Relaxed structures: RuRh4Al5

In RuRh4Al5, every Al atom was replaced by Ti, Co or Ga. Each began in the structure of RuRh4Al5, and the atoms and the lattice relaxed within its symmetry.

RuRh4Al5 (P4/mmm), relaxed in LDA (VASP):
{"group": "P4/mmm", "cell": {"a": 2.956, "c": 14.741}, "sites": [["Al", "1d", 0.5, 0.5, 0.5], ["Al", "2h", 0.5, 0.5, 0.0962], ["Al", "2h", 0.5, 0.5, 0.2982], ["Rh", "2g", 0, 0, 0.2012], ["Rh", "2g", 0, 0, 0.4003], ["Ru", "1a", 0, 0, 0]]}

RuRh4Al5 (P4/mmm), relaxed in MS0 (VASP):
{"group": "P4/mmm", "cell": {"a": 2.976, "c": 14.838}, "sites": [["Al", "1d", 0.5, 0.5, 0.5], ["Al", "2h", 0.5, 0.5, 0.0957], ["Al", "2h", 0.5, 0.5, 0.2979], ["Rh", "2g", 0, 0, 0.2008], ["Rh", "2g", 0, 0, 0.4002], ["Ru", "1a", 0, 0, 0]]}

RuRh4Al5 (P4/mmm), relaxed in HSEsol (our DFT code):
{"group": "P4/mmm", "cell": {"a": 2.955, "c": 14.714}, "sites": [["Al", "1d", 0.5, 0.5, 0.5], ["Al", "2h", 0.5, 0.5, 0.0948], ["Al", "2h", 0.5, 0.5, 0.2975], ["Rh", "2g", 0, 0, 0.2012], ["Rh", "2g", 0, 0, 0.4003], ["Ru", "1a", 0, 0, 0]]}

RuRh4Al5 (P4/mmm), relaxed in optB88-vdW (CP2K):
{"group": "P4/mmm", "cell": {"a": 3.008, "c": 14.994}, "sites": [["Al", "1d", 0.5, 0.5, 0.5], ["Al", "2h", 0.5, 0.5, 0.0952], ["Al", "2h", 0.5, 0.5, 0.2978], ["Rh", "2g", 0, 0, 0.2011], ["Rh", "2g", 0, 0, 0.4003], ["Ru", "1a", 0, 0, 0]]}

RuRh4Ti5 (P4/mmm), relaxed in PBEsol (our DFT code):
{"group": "P4/mmm", "cell": {"a": 3.108, "c": 14.899}, "sites": [["Rh", "2g", 0, 0, 0.2011], ["Rh", "2g", 0, 0, 0.4002], ["Ru", "1a", 0, 0, 0], ["Ti", "1d", 0.5, 0.5, 0.5], ["Ti", "2h", 0.5, 0.5, 0.0992], ["Ti", "2h", 0.5, 0.5, 0.3007]]}

RuRh4Ti5 (P4/mmm), relaxed in r2SCAN+rVV10 (our DFT code):
{"group": "P4/mmm", "cell": {"a": 3.12, "c": 14.936}, "sites": [["Rh", "2g", 0, 0, 0.2014], ["Rh", "2g", 0, 0, 0.4003], ["Ru", "1a", 0, 0, 0], ["Ti", "1d", 0.5, 0.5, 0.5], ["Ti", "2h", 0.5, 0.5, 0.0994], ["Ti", "2h", 0.5, 0.5, 0.3009]]}

RuRh4Ti5 (P4/mmm), relaxed in HSEsol (our DFT code):
{"group": "P4/mmm", "cell": {"a": 3.102, "c": 14.753}, "sites": [["Rh", "2g", 0, 0, 0.2019], ["Rh", "2g", 0, 0, 0.4006], ["Ru", "1a", 0, 0, 0], ["Ti", "1d", 0.5, 0.5, 0.5], ["Ti", "2h", 0.5, 0.5, 0.0998], ["Ti", "2h", 0.5, 0.5, 0.3013]]}

RuRh4Co5 (P4/mmm), spin-polarized, unstable to distortion according to a learned potential, relaxed in PBEsol (our DFT code) (doubtful: it relaxed to a cell whose proportions differ from the given one's by over 8%):
{"group": "P4/mmm", "cell": {"a": 3.003, "c": 13.663}, "sites": [["Co", "1d", 0.5, 0.5, 0.5], ["Co", "2h", 0.5, 0.5, 0.0948], ["Co", "2h", 0.5, 0.5, 0.2976], ["Rh", "2g", 0, 0, 0.1967], ["Rh", "2g", 0, 0, 0.3996], ["Ru", "1a", 0, 0, 0]]}

RuRh4Co5 (P4/mmm), spin-polarized, unstable to distortion according to a learned potential, relaxed in r2SCAN+rVV10 (our DFT code):
{"group": "P4/mmm", "cell": {"a": 2.952, "c": 14.756}, "sites": [["Co", "1d", 0.5, 0.5, 0.5], ["Co", "2h", 0.5, 0.5, 0.0987], ["Co", "2h", 0.5, 0.5, 0.2999], ["Rh", "2g", 0, 0, 0.201], ["Rh", "2g", 0, 0, 0.4], ["Ru", "1a", 0, 0, 0]]}

RuRh4Co5 (P4/mmm), spin-polarized, unstable to distortion according to a learned potential, relaxed in HSEsol (our DFT code):
{"group": "P4/mmm", "cell": {"a": 2.948, "c": 14.696}, "sites": [["Co", "1d", 0.5, 0.5, 0.5], ["Co", "2h", 0.5, 0.5, 0.0992], ["Co", "2h", 0.5, 0.5, 0.2999], ["Rh", "2g", 0, 0, 0.2002], ["Rh", "2g", 0, 0, 0.4005], ["Ru", "1a", 0, 0, 0]]}

RuRh4Ga5 (P4/mmm), relaxed in PBEsol (our DFT code):
{"group": "P4/mmm", "cell": {"a": 2.997, "c": 14.922}, "sites": [["Ga", "1d", 0.5, 0.5, 0.5], ["Ga", "2h", 0.5, 0.5, 0.0966], ["Ga", "2h", 0.5, 0.5, 0.2984], ["Rh", "2g", 0, 0, 0.2012], ["Rh", "2g", 0, 0, 0.4002], ["Ru", "1a", 0, 0, 0]]}

RuRh4Ga5 (P4/mmm), relaxed in LDA (VASP):
{"group": "P4/mmm", "cell": {"a": 2.975, "c": 14.816}, "sites": [["Ga", "1d", 0.5, 0.5, 0.5], ["Ga", "2h", 0.5, 0.5, 0.0967], ["Ga", "2h", 0.5, 0.5, 0.2984], ["Rh", "2g", 0, 0, 0.2011], ["Rh", "2g", 0, 0, 0.4002], ["Ru", "1a", 0, 0, 0]]}

RuRh4Ga5 (P4/mmm), relaxed in r2SCAN+rVV10 (our DFT code):
{"group": "P4/mmm", "cell": {"a": 2.996, "c": 14.907}, "sites": [["Ga", "1d", 0.5, 0.5, 0.5], ["Ga", "2h", 0.5, 0.5, 0.0963], ["Ga", "2h", 0.5, 0.5, 0.2984], ["Rh", "2g", 0, 0, 0.2013], ["Rh", "2g", 0, 0, 0.4003], ["Ru", "1a", 0, 0, 0]]}

RuRh4Ga5 (P4/mmm), relaxed in HSE06 (our DFT code):
{"group": "P4/mmm", "cell": {"a": 3.001, "c": 14.933}, "sites": [["Ga", "1d", 0.5, 0.5, 0.5], ["Ga", "2h", 0.5, 0.5, 0.0955], ["Ga", "2h", 0.5, 0.5, 0.298], ["Rh", "2g", 0, 0, 0.2017], ["Rh", "2g", 0, 0, 0.4005], ["Ru", "1a", 0, 0, 0]]}

RuRh4Ga5 (P4/mmm), relaxed in HSEsol (our DFT code):
{"group": "P4/mmm", "cell": {"a": 2.976, "c": 14.809}, "sites": [["Ga", "1d", 0.5, 0.5, 0.5], ["Ga", "2h", 0.5, 0.5, 0.0957], ["Ga", "2h", 0.5, 0.5, 0.2981], ["Rh", "2g", 0, 0, 0.2016], ["Rh", "2g", 0, 0, 0.4005], ["Ru", "1a", 0, 0, 0]]}

RuRh4Ga5 (P4/mmm), relaxed in optB88-vdW (CP2K):
{"group": "P4/mmm", "cell": {"a": 3.051, "c": 15.198}, "sites": [["Ga", "1d", 0.5, 0.5, 0.5], ["Ga", "2h", 0.5, 0.5, 0.0964], ["Ga", "2h", 0.5, 0.5, 0.2978], ["Rh", "2g", 0, 0, 0.2011], ["Rh", "2g", 0, 0, 0.4001], ["Ru", "1a", 0, 0, 0]]}

RuRh4Ga5 (P4/mmm), held on the lattice of RuRh4Al5, relaxed in r2SCAN (our DFT code):
{"group": "P4/mmm", "cell": {"a": 2.981, "c": 14.856}, "sites": [["Ga", "1d", 0.5, 0.5, 0.5], ["Ga", "2h", 0.5, 0.5, 0.0964], ["Ga", "2h", 0.5, 0.5, 0.2984], ["Rh", "2g", 0, 0, 0.2013], ["Rh", "2g", 0, 0, 0.4003], ["Ru", "1a", 0, 0, 0]]}

RuRh4Ga5 (P4/mmm), held on the lattice of RuRh4Al5, relaxed in PBEsol (our DFT code):
{"group": "P4/mmm", "cell": {"a": 2.974, "c": 14.835}, "sites": [["Ga", "1d", 0.5, 0.5, 0.5], ["Ga", "2h", 0.5, 0.5, 0.0968], ["Ga", "2h", 0.5, 0.5, 0.2985], ["Rh", "2g", 0, 0, 0.2011], ["Rh", "2g", 0, 0, 0.4002], ["Ru", "1a", 0, 0, 0]]}

RuRh4Ga5 (P4/mmm), held on the lattice of RuRh4Al5, relaxed in r2SCAN+rVV10 (our DFT code):
{"group": "P4/mmm", "cell": {"a": 2.974, "c": 14.824}, "sites": [["Ga", "1d", 0.5, 0.5, 0.5], ["Ga", "2h", 0.5, 0.5, 0.0965], ["Ga", "2h", 0.5, 0.5, 0.2985], ["Rh", "2g", 0, 0, 0.2013], ["Rh", "2g", 0, 0, 0.4003], ["Ru", "1a", 0, 0, 0]]}

RuRh4Ga5 (P4/mmm), held on the lattice of RuRh4Al5, relaxed in HSEsol (our DFT code):
{"group": "P4/mmm", "cell": {"a": 2.955, "c": 14.713}, "sites": [["Ga", "1d", 0.5, 0.5, 0.5], ["Ga", "2h", 0.5, 0.5, 0.0959], ["Ga", "2h", 0.5, 0.5, 0.2982], ["Rh", "2g", 0, 0, 0.2015], ["Rh", "2g", 0, 0, 0.4004], ["Ru", "1a", 0, 0, 0]]}
